Relaxed structures: Ru2B3

The amount of Pd in Ru2B3 was varied, by putting it in place of one Ru atom in cells of 70, 40 and 10 atoms. In each cell the atoms and the lattice relaxed.

Ru2B3 (P63/mmc), relaxed in vdW-DF3-opt2 (Quantum ESPRESSO):
{"group": "P6_3/mmc", "cell": {"a": 2.909, "c": 12.805}, "sites": [["B", "2c", "1/3", "2/3", 0.25], ["B", "4f", "1/3", "2/3", 0.0307], ["Ru", "4f", "1/3", "2/3", 0.64]]}

Ru2B3 (P63/mmc), relaxed in LDA (SIESTA):
{"group": "P6_3/mmc", "cell": {"a": 2.883, "c": 12.673}, "sites": [["B", "2c", "1/3", "2/3", 0.25], ["B", "4f", "1/3", "2/3", 0.0314], ["Ru", "4f", "1/3", "2/3", 0.6401]]}

Pd substituting for Ru in Ru2B3 (P63/mmc), 3.57% Pd, relaxed in r2SCAN (our DFT code):
{"group": "P3", "cell": {"a": 7.715, "c": 12.754}, "sites": [["B", "1b", "1/3", "2/3", 0.0307], ["B", "1b", "1/3", "2/3", 0.2504], ["B", "1b", "1/3", "2/3", 0.4685], ["B", "1c", "2/3", "1/3", 0.5341], ["B", "1c", "2/3", "1/3", 0.7512], ["B", "1c", "2/3", "1/3", 0.9696], ["B", "3d", 0.0475, 0.8096, 0.0304], ["B", "3d", 0.0476, 0.81, 0.4688], ["B", "3d", 0.0478, 0.8101, 0.2501], ["B", "3d", 0.0954, 0.6192, 0.969], ["B", "3d", 0.0954, 0.6193, 0.7499], ["B", "3d", 0.0959, 0.6205, 0.5309], ["B", "3d", 0.2375, 0.0477, 0.531], ["B", "3d", 0.2381, 0.0475, 0.75], ["B", "3d", 0.2381, 0.0476, 0.9689], ["B", "3d", 0.4711, 0.0886, 0.2473], ["B", "3d", 0.4724, 0.0899, 0.4709], ["B", "3d", 0.476, 0.0948, 0.0311], ["Pd", "1c", "2/3", "1/3", 0.3613], ["Ru", "1b", "1/3", "2/3", 0.6398], ["Ru", "1b", "1/3", "2/3", 0.8599], ["Ru", "1c", "2/3", "1/3", 0.1407], ["Ru", "3d", 0.0474, 0.8095, 0.6399], ["Ru", "3d", 0.0475, 0.8094, 0.8598], ["Ru", "3d", 0.0954, 0.6206, 0.36], ["Ru", "3d", 0.0962, 0.6204, 0.1399], ["Ru", "3d", 0.2372, 0.0472, 0.1397], ["Ru", "3d", 0.2383, 0.0474, 0.36], ["Ru", "3d", 0.4761, 0.0951, 0.8601], ["Ru", "3d", 0.4765, 0.0953, 0.64]]}

Pd substituting for Ru in Ru2B3 (P63/mmc), 3.57% Pd, relaxed in PBEsol (our DFT code):
{"group": "P3", "cell": {"a": 7.669, "c": 12.734}, "sites": [["B", "1b", "1/3", "2/3", 0.0308], ["B", "1b", "1/3", "2/3", 0.2504], ["B", "1b", "1/3", "2/3", 0.4685], ["B", "1c", "2/3", "1/3", 0.5343], ["B", "1c", "2/3", "1/3", 0.7511], ["B", "1c", "2/3", "1/3", 0.9693], ["B", "3d", 0.0475, 0.8096, 0.0305], ["B", "3d", 0.0477, 0.81, 0.4687], ["B", "3d", 0.0478, 0.8101, 0.2502], ["B", "3d", 0.0954, 0.6192, 0.9689], ["B", "3d", 0.0954, 0.6193, 0.7499], ["B", "3d", 0.0958, 0.6204, 0.531], ["B", "3d", 0.2376, 0.0477, 0.531], ["B", "3d", 0.2381, 0.0475, 0.75], ["B", "3d", 0.2381, 0.0475, 0.9688], ["B", "3d", 0.4722, 0.0899, 0.2479], ["B", "3d", 0.473, 0.0907, 0.4706], ["B", "3d", 0.476, 0.0948, 0.0311], ["Pd", "1c", "2/3", "1/3", 0.3614], ["Ru", "1b", "1/3", "2/3", 0.6399], ["Ru", "1b", "1/3", "2/3", 0.8598], ["Ru", "1c", "2/3", "1/3", 0.1404], ["Ru", "3d", 0.0474, 0.8095, 0.64], ["Ru", "3d", 0.0475, 0.8094, 0.8597], ["Ru", "3d", 0.0957, 0.6208, 0.3599], ["Ru", "3d", 0.096, 0.6203, 0.14], ["Ru", "3d", 0.2374, 0.0473, 0.1399], ["Ru", "3d", 0.2381, 0.0475, 0.3599], ["Ru", "3d", 0.4761, 0.095, 0.86], ["Ru", "3d", 0.4765, 0.0953, 0.6401]]}

Pd substituting for Ru in Ru2B3 (P63/mmc), 3.57% Pd, relaxed in r2SCAN+rVV10 (our DFT code):
{"group": "P3", "cell": {"a": 7.698, "c": 12.746}, "sites": [["B", "1a", 0, 0, 0.0304], ["B", "1a", 0, 0, 0.2488], ["B", "1a", 0, 0, 0.4659], ["B", "1c", "2/3", "1/3", 0.5315], ["B", "1c", "2/3", "1/3", 0.7496], ["B", "1c", "2/3", "1/3", 0.9693], ["B", "3d", 0.0954, 0.4763, 0.9696], ["B", "3d", 0.0957, 0.4768, 0.7499], ["B", "3d", 0.0957, 0.4767, 0.5313], ["B", "3d", 0.1427, 0.7142, 0.25], ["B", "3d", 0.1427, 0.7142, 0.0311], ["B", "3d", 0.1435, 0.7144, 0.469], ["B", "3d", 0.2385, 0.1906, 0.9689], ["B", "3d", 0.2432, 0.1941, 0.5292], ["B", "3d", 0.2445, 0.1953, 0.7526], ["B", "3d", 0.4287, 0.1428, 0.031], ["B", "3d", 0.4288, 0.1428, 0.2501], ["B", "3d", 0.4292, 0.1421, 0.4691], ["Pd", "1a", 0, 0, 0.6387], ["Ru", "1a", 0, 0, 0.8593], ["Ru", "1c", "2/3", "1/3", 0.1401], ["Ru", "1c", "2/3", "1/3", 0.3601], ["Ru", "3d", 0.0952, 0.4761, 0.1402], ["Ru", "3d", 0.0954, 0.4762, 0.3601], ["Ru", "3d", 0.1425, 0.7141, 0.64], ["Ru", "3d", 0.1433, 0.7139, 0.8602], ["Ru", "3d", 0.238, 0.1902, 0.3599], ["Ru", "3d", 0.2383, 0.1905, 0.1399], ["Ru", "3d", 0.4287, 0.1415, 0.64], ["Ru", "3d", 0.4295, 0.1424, 0.8601]]}

Pd substituting for Ru in Ru2B3 (P63/mmc), 3.57% Pd, relaxed in HISS (our DFT code):
{"group": "P3", "cell": {"a": 7.636, "c": 12.643}, "sites": [["B", "1b", "1/3", "2/3", 0.0317], ["B", "1b", "1/3", "2/3", 0.25], ["B", "1b", "1/3", "2/3", 0.4675], ["B", "1c", "2/3", "1/3", 0.5346], ["B", "1c", "2/3", "1/3", 0.751], ["B", "1c", "2/3", "1/3", 0.9695], ["B", "3d", 0.0476, 0.8097, 0.0312], ["B", "3d", 0.0478, 0.8102, 0.4677], ["B", "3d", 0.0482, 0.8104, 0.2495], ["B", "3d", 0.0954, 0.6194, 0.9678], ["B", "3d", 0.0954, 0.6192, 0.7501], ["B", "3d", 0.0963, 0.6211, 0.5326], ["B", "3d", 0.2369, 0.0479, 0.5327], ["B", "3d", 0.2381, 0.0478, 0.9677], ["B", "3d", 0.2383, 0.0478, 0.7502], ["B", "3d", 0.4672, 0.0839, 0.2459], ["B", "3d", 0.4702, 0.0872, 0.4702], ["B", "3d", 0.4761, 0.0949, 0.0327], ["Pd", "1c", "2/3", "1/3", 0.3612], ["Ru", "1b", "1/3", "2/3", 0.6397], ["Ru", "1b", "1/3", "2/3", 0.8601], ["Ru", "1c", "2/3", "1/3", 0.1424], ["Ru", "3d", 0.0476, 0.8097, 0.6397], ["Ru", "3d", 0.0477, 0.8096, 0.8599], ["Ru", "3d", 0.0941, 0.6193, 0.3602], ["Ru", "3d", 0.0966, 0.6208, 0.1396], ["Ru", "3d", 0.2367, 0.047, 0.1394], ["Ru", "3d", 0.2388, 0.0474, 0.3602], ["Ru", "3d", 0.4763, 0.095, 0.6396], ["Ru", "3d", 0.4764, 0.0954, 0.8606]]}

Pd substituting for Ru in Ru2B3 (P63/mmc), 3.57% Pd, relaxed in HSE06 (our DFT code):
{"group": "P3", "cell": {"a": 7.671, "c": 12.68}, "sites": [["B", "1a", 0, 0, 0.0315], ["B", "1a", 0, 0, 0.2501], ["B", "1a", 0, 0, 0.4675], ["B", "1c", "2/3", "1/3", 0.5345], ["B", "1c", "2/3", "1/3", 0.751], ["B", "1c", "2/3", "1/3", 0.9696], ["B", "3d", 0.0951, 0.6189, 0.7501], ["B", "3d", 0.0952, 0.6189, 0.9679], ["B", "3d", 0.0963, 0.6188, 0.5324], ["B", "3d", 0.143, 0.4288, 0.0311], ["B", "3d", 0.1435, 0.4291, 0.4678], ["B", "3d", 0.1437, 0.429, 0.2496], ["B", "3d", 0.2371, 0.0456, 0.5323], ["B", "3d", 0.2379, 0.0474, 0.75], ["B", "3d", 0.238, 0.0473, 0.968], ["B", "3d", 0.4181, 0.2835, 0.2462], ["B", "3d", 0.421, 0.2838, 0.4702], ["B", "3d", 0.4281, 0.2854, 0.0325], ["Pd", "1c", "2/3", "1/3", 0.3613], ["Ru", "1a", 0, 0, 0.6397], ["Ru", "1a", 0, 0, 0.86], ["Ru", "1c", "2/3", "1/3", 0.1423], ["Ru", "3d", 0.0944, 0.6192, 0.3601], ["Ru", "3d", 0.0965, 0.6196, 0.1395], ["Ru", "3d", 0.1429, 0.4285, 0.8599], ["Ru", "3d", 0.143, 0.4287, 0.6398], ["Ru", "3d", 0.2367, 0.0458, 0.1396], ["Ru", "3d", 0.2391, 0.0472, 0.3602], ["Ru", "3d", 0.4283, 0.2854, 0.6397], ["Ru", "3d", 0.4287, 0.2856, 0.8605]]}

Pd substituting for Ru in Ru2B3 (P63/mmc), 6.25% Pd, relaxed in r2SCAN (our DFT code):
{"group": "P3m1", "cell": {"a": 5.846, "c": 12.734}, "sites": [["B", "1a", 0, 0, 0.0306], ["B", "1a", 0, 0, 0.2491], ["B", "1a", 0, 0, 0.466], ["B", "1c", "2/3", "1/3", 0.5309], ["B", "1c", "2/3", "1/3", 0.7512], ["B", "1c", "2/3", "1/3", 0.9701], ["B", "3d", 0.0001, 0.5, 0.2499], ["B", "3d", 0.0002, 0.5001, 0.0314], ["B", "3d", 0.1666, 0.3332, 0.9691], ["B", "3d", 0.1703, 0.3406, 0.5297], ["B", "3d", 0.1709, 0.3419, 0.7524], ["B", "3d", 0.5009, 0.0018, 0.4686], ["Pd", "1a", 0, 0, 0.6387], ["Ru", "1a", 0, 0, 0.8588], ["Ru", "1c", "2/3", "1/3", 0.1402], ["Ru", "1c", "2/3", "1/3", 0.3599], ["Ru", "3d", 0.1665, 0.333, 0.3602], ["Ru", "3d", 0.1667, 0.3333, 0.1399], ["Ru", "3d", 0.5003, 0.0005, 0.64], ["Ru", "3d", 0.5003, 0.0006, 0.8603]]}

Pd substituting for Ru in Ru2B3 (P63/mmc), 6.25% Pd, relaxed in PBEsol (our DFT code):
{"group": "P3m1", "cell": {"a": 5.812, "c": 12.714}, "sites": [["B", "1a", 0, 0, 0.0308], ["B", "1a", 0, 0, 0.2492], ["B", "1a", 0, 0, 0.466], ["B", "1c", "2/3", "1/3", 0.5311], ["B", "1c", "2/3", "1/3", 0.7508], ["B", "1c", "2/3", "1/3", 0.9699], ["B", "3d", 0.0001, 0.5, 0.25], ["B", "3d", 0.0002, 0.5001, 0.0315], ["B", "3d", 0.1666, 0.3333, 0.969], ["B", "3d", 0.1699, 0.3398, 0.53], ["B", "3d", 0.1704, 0.3407, 0.7519], ["B", "3d", 0.5009, 0.0017, 0.4686], ["Pd", "1a", 0, 0, 0.6389], ["Ru", "1a", 0, 0, 0.859], ["Ru", "1c", "2/3", "1/3", 0.1403], ["Ru", "1c", "2/3", "1/3", 0.3598], ["Ru", "3d", 0.1665, 0.3329, 0.3601], ["Ru", "3d", 0.1667, 0.3334, 0.1401], ["Ru", "3d", 0.5003, 0.0007, 0.6401], ["Ru", "3d", 0.5003, 0.0007, 0.8602]]}

Pd substituting for Ru in Ru2B3 (P63/mmc), 6.25% Pd, relaxed in r2SCAN+rVV10 (our DFT code):
{"group": "P3m1", "cell": {"a": 5.833, "c": 12.726}, "sites": [["B", "1a", 0, 0, 0.0306], ["B", "1a", 0, 0, 0.2491], ["B", "1a", 0, 0, 0.466], ["B", "1c", "2/3", "1/3", 0.5309], ["B", "1c", "2/3", "1/3", 0.7511], ["B", "1c", "2/3", "1/3", 0.9701], ["B", "3d", 0.0001, 0.5, 0.2499], ["B", "3d", 0.0002, 0.5001, 0.0315], ["B", "3d", 0.1666, 0.3332, 0.9691], ["B", "3d", 0.1702, 0.3404, 0.5298], ["B", "3d", 0.1708, 0.3416, 0.7523], ["B", "3d", 0.5009, 0.0018, 0.4686], ["Pd", "1a", 0, 0, 0.6389], ["Ru", "1a", 0, 0, 0.8588], ["Ru", "1c", "2/3", "1/3", 0.1403], ["Ru", "1c", "2/3", "1/3", 0.3598], ["Ru", "3d", 0.1665, 0.333, 0.3601], ["Ru", "3d", 0.1667, 0.3333, 0.14], ["Ru", "3d", 0.5003, 0.0006, 0.6401], ["Ru", "3d", 0.5003, 0.0007, 0.8603]]}

Pd substituting for Ru in Ru2B3 (P63/mmc), 6.25% Pd, relaxed in HISS (our DFT code):
{"group": "P3m1", "cell": {"a": 5.787, "c": 12.627}, "sites": [["B", "1a", 0, 0, 0.0312], ["B", "1a", 0, 0, 0.249], ["B", "1a", 0, 0, 0.465], ["B", "1c", "2/3", "1/3", 0.5314], ["B", "1c", "2/3", "1/3", 0.7531], ["B", "1c", "2/3", "1/3", 0.9697], ["B", "3d", 0.0002, 0.5001, 0.2495], ["B", "3d", 0.1663, 0.3325, 0.9679], ["B", "3d", 0.1718, 0.3437, 0.5301], ["B", "3d", 0.1738, 0.3476, 0.754], ["B", "3d", 0.5, 0.0001, 0.0329], ["B", "3d", 0.5013, 0.0025, 0.4664], ["Pd", "1a", 0, 0, 0.6384], ["Ru", "1a", 0, 0, 0.8576], ["Ru", "1c", "2/3", "1/3", 0.1402], ["Ru", "1c", "2/3", "1/3", 0.3602], ["Ru", "3d", 0.1666, 0.3331, 0.1396], ["Ru", "3d", 0.1666, 0.3333, 0.3605], ["Ru", "3d", 0.5003, 0.0006, 0.6397], ["Ru", "3d", 0.5003, 0.0006, 0.8608]]}

Pd substituting for Ru in Ru2B3 (P63/mmc), 25% Pd, relaxed in r2SCAN (our DFT code):
10
Lattice="2.9428 0 0 -1.4714 2.5485 0 0 0 12.7799" pbc="T T T"
B 0 1.699 0.402
Ru 1.471 0.85 1.786
B 0 1.699 3.184
Ru 1.471 0.85 4.59
B 0 1.699 5.966
B 1.471 0.85 6.704
Pd 0 1.699 8.188
B 1.471 0.85 9.686
Ru 0 1.699 10.995
B 1.471 0.85 12.398

Pd substituting for Ru in Ru2B3 (P63/mmc), 25% Pd, relaxed in PBEsol (our DFT code):
10
Lattice="2.9239 0 0 -1.462 2.5322 0 0 0 12.7533" pbc="T T T"
B 0 1.688 0.402
Ru 1.462 0.844 1.784
B 0 1.688 3.179
Ru 1.462 0.844 4.581
B 0 1.688 5.956
B 1.462 0.844 6.701
Pd 0 1.688 8.173
B 1.462 0.844 9.65
Ru 0 1.688 10.97
B 1.462 0.844 12.37

Pd substituting for Ru in Ru2B3 (P63/mmc), 25% Pd, relaxed in vdW-DF3-opt2 (Quantum ESPRESSO):
10
Lattice="2.9376 0 0 -1.4688 2.544 0 0 0 12.8479" pbc="T T T"
B 0 1.696 0.402
Ru 1.469 0.848 1.797
B 0 1.696 3.201
Ru 1.469 0.848 4.61
B 0 1.696 6.003
B 1.469 0.848 6.737
Pd 0 1.696 8.239
B 1.469 0.848 9.729
Ru 0 1.696 11.055
B 1.469 0.848 12.468

Pd substituting for Ru in Ru2B3 (P63/mmc), 25% Pd, relaxed in r2SCAN+rVV10 (our DFT code):
10
Lattice="2.9353 0 0 -1.4676 2.542 0 0 0 12.7736" pbc="T T T"
B 0 1.695 0.402
Ru 1.468 0.847 1.786
B 0 1.695 3.183
Ru 1.468 0.847 4.587
B 0 1.695 5.965
B 1.468 0.847 6.702
Pd 0 1.695 8.186
B 1.468 0.847 9.677
Ru 0 1.695 10.989
B 1.468 0.847 12.392

Pd substituting for Ru in Ru2B3 (P63/mmc), 25% Pd, relaxed in HISS (our DFT code):
10
Lattice="2.9127 0 0 -1.4564 2.5225 0 0 0 12.6894" pbc="T T T"
B 0 1.682 0.407
Ru 1.456 0.841 1.774
B 0 1.682 3.163
Ru 1.456 0.841 4.559
B 0 1.682 5.9
B 1.456 0.841 6.671
Pd 0 1.682 8.115
B 1.456 0.841 9.641
Ru 0 1.682 10.921
B 1.456 0.841 12.296

Pd substituting for Ru in Ru2B3 (P63/mmc), 25% Pd, relaxed in HSE06 (our DFT code):
10
Lattice="2.9235 0 0 -1.4617 2.5318 0 0 0 12.732" pbc="T T T"
B 0 1.688 0.405
Ru 1.462 0.844 1.78
B 0 1.688 3.176
Ru 1.462 0.844 4.574
B 0 1.688 5.927
B 1.462 0.844 6.692
Pd 0 1.688 8.146
B 1.462 0.844 9.664
Ru 0 1.688 10.956
B 1.462 0.844 12.339

Pd substituting for Ru in Ru2B3 (P63/mmc), 25% Pd, relaxed in LDA (SIESTA):
10
Lattice="2.9125 0 0 -1.4563 2.5223 0 0 0 12.6784" pbc="T T T"
B 0 1.682 0.406
Ru 1.456 0.841 1.775
B 0 1.682 3.162
Ru 1.456 0.841 4.556
B 0 1.682 5.913
B 1.456 0.841 6.674
Pd 0 1.682 8.124
B 1.456 0.841 9.589
Ru 0 1.682 10.903
B 1.456 0.841 12.289
